Relaxed structures: TiMoS4

Biaxial strain was applied to TiMoS4 in the (001) plane. Positive strain is tensile. Indices refer to the conventional cell of the ordered crystal (P2/m). On the hexagonal axes of the simpler crystal in which Mo and Ti aren't told apart, (001) is of the type {0001}. The atoms and the rest of the lattice relaxed, so that the only stress is the imposed one.

TiMoS4 (P2/m), +1% biaxial strain in the (001) plane, relaxed in PBE+D3(BJ) (VASP):
{"group": "P2/m", "cell": {"a": 5.659, "b": 3.273, "c": 6.157, "beta": 107.99}, "sites": [["Mo", "1a", 0, 0, 0], ["S", "2m", 0.2491, 0, 0.7443], ["S", "2n", 0.2541, 0.5, 0.258], ["Ti", "1e", 0.5, 0.5, 0]]}

TiMoS4 (P2/m), +2% biaxial strain in the (001) plane, relaxed in PBE+D3(BJ) (VASP):
{"group": "P2/m", "cell": {"a": 5.715, "b": 3.306, "c": 6.137, "beta": 108.18}, "sites": [["Mo", "1a", 0, 0, 0], ["S", "2m", 0.2496, 0, 0.7456], ["S", "2n", 0.2529, 0.5, 0.2567], ["Ti", "1e", 0.5, 0.5, 0]]}

TiMoS4 (P2/m), +3% biaxial strain in the (001) plane, relaxed in PBE+D3(BJ) (VASP):
{"group": "P2/m", "cell": {"a": 5.771, "b": 3.338, "c": 6.117, "beta": 108.35}, "sites": [["Mo", "1a", 0, 0, 0], ["S", "2m", 0.2502, 0, 0.7469], ["S", "2n", 0.2517, 0.5, 0.2555], ["Ti", "1e", 0.5, 0.5, 0]]}

TiMoS4 (P2/m), +3% biaxial strain in the (001) plane, other dimensions held, relaxed in PBE+D3(BJ) (VASP):
{"group": "P2/m", "cell": {"a": 5.771, "b": 3.338, "c": 6.195, "beta": 108.3}, "sites": [["Mo", "1a", 0, 0, 0], ["S", "2m", 0.2503, 0, 0.7497], ["S", "2n", 0.2516, 0.5, 0.2527], ["Ti", "1e", 0.5, 0.5, 0]]}
